Y3ZrSn2 (P-4m2)

Y3ZrSn2 was built from Sc3ZrSn2 (P-4m2) by replacing Sc by Y.

We optimised the atoms and lattice with plane-wave r2SCAN in our DFT code, keeping the symmetry. We then ran the hybrid HSE06 (our DFT code) on the result. For comparison we relaxed it with PBEsol (our DFT code) and the machine-learned potential PET-OMAD-S.

Computing times, on virtual CPUs of a shared Intel Xeon server
Method | k-points | One run
r2SCAN (our DFT code) | 9×9×5 | 2.1 min on 2 CPUs
r2SCAN (GPAW) | 9×9×5 | not given
PBEsol (our DFT code) | 9×9×5 | 52 s on 6 CPUs
HSE06 (our DFT code) | 7×7×4 | 2.7 min on 4 CPUs
PET-OMAD-S | n/a | under 1 s on 1 CPU
One run is the wall time to compute the 6-atom cell from scratch, at fixed geometry with those k-points, plus any analysis of its bands, orbitals and charges, which differs between methods.

HSE06 tends to make a metal's bands too wide and its moments too large, so a GGA is often nearer to measurement. The density of states is a broadened average over interpolated bands, and can be 20% or more from the value at the Fermi level itself.

Tetragonal, P-4m2 (No. 115), with a = 4.464 Å, c = 8.323 Å
Y 1a (0, 0, 0), 2g (0, 1/2, 0.343)
Zr 1b (1/2, 1/2, 0)
Sn 2g (1/2, 0, 0.273)

Property | Method and value
Formation energy (eV/atom) | r2SCAN gives −0.688, PBEsol gives −0.641, PET-OMAD-S gives −0.656
Volume per atom (Å³) | r2SCAN gives 27.65, PBEsol gives 26.52, PET-OMAD-S gives 26.52
Bulk modulus (GPa) | PET-OMAD-S gives 64
Density of states at E_F (states/eV per atom) | r2SCAN gives 0.77, HSE06 gives 0.69, PBEsol gives 0.82

It has no band gap in r2SCAN, and the states at the Fermi level are mainly Y d and Zr d. It has none in HSE06 either.

At 0 K, PET-OMAD-S finds no imaginary vibration in a supercell of 24 atoms.